Ba2InSn3 (Cm)

Ba2InSn3 was built from Ba2InGa3 (Cm) by replacing Ga by Sn.

Method
The geometry is from PBEsol (our DFT code, 420 eV cutoff) under symmetry constraints. Values from the hybrid HSE06 (our DFT code) follow a separate relaxation.

Computing times, on virtual CPUs of a shared AMD EPYC server
Method | k-points | One run
PBEsol (our DFT code) | 10×10×7 | 4.1 min on 1 CPU
r2SCAN (VASP) | 10×10×7 | not given
HSEsol (our DFT code) | 8×8×6 | 1.9 min on 8 CPUs
HSE06 (our DFT code) | 8×8×6 | 1.9 min on 8 CPUs
One run is the wall time to compute the 6-atom cell from scratch, at fixed geometry with those k-points, plus any analysis of its bands, orbitals and charges, which differs between methods.

The cell's proportions changed by 29% as it relaxed. The plasma energy is the unscreened one, from the bands' slopes on the Fermi surface, which was sampled on a fine grid of its own, and not on the k-mesh. It is not the plasmon's energy, which is shifted by transitions between bands. Among metals that have been measured, Drude fits to optical data mostly come within 10% of such values for simple and noble metals. They are up to about 40% lower for transition metals and their compounds, and lower still for strongly correlated ones. The mean over directions is a root mean square. The resistivity is only the part that phonons cause in a perfect, ordered crystal, by the Boltzmann equation with harmonic phonons and no thermal expansion. In tests, half of 74 compounds measured 1.1 to 2 times r2SCAN's value, or 1.2 to 2.1 times PBEsol's, in part from their defects. A quarter measured more, carbides often several times as much, and a few about a third less than was computed. With a mean free path under about 3 nm a real metal's resistivity begins to saturate. That is left out, and may be why PBEsol puts titanium's and vanadium's about 25% high. The mean over directions is the inverse of the mean conductivity, and is near a polycrystal's value. HSE06 tends to make a metal's bands too wide and its moments too large, so a GGA is often nearer to measurement.

Properties
Property | Method and value
Formation energy (eV/atom) | PBEsol gives −0.598, HSE06 gives −0.568
Volume per atom (Å³) | PBEsol gives 32.03, HSE06 gives 34.17
Resistivity from phonons at 300 K (mean over directions), in μΩ cm | PBEsol gives 131.4
Drude plasma energy (mean over directions), in eV | PBEsol gives 2.89

It has no band gap in PBEsol. It has none in HSEsol or HSE06 either.

Stability
At 0 K, PBEsol finds no imaginary vibration in a supercell of 108 atoms.

Structure
The crystal is monoclinic (Cm). Its primitive cell in POSCAR format:
Ba2InSn3
1.0
6.3246 -2.4648 -0.7429
6.3246 2.4648 -0.7429
-6.8933 0 6.9736
Sn In Ba
3 1 2
Direct
0.6803 0.6803 0.9657
0.3041 0.3041 0.5838
0.1968 0.1968 0.8048
0.8189 0.8189 0.4268
0.9957 0.9957 0.0048
0.4991 0.4991 0.3841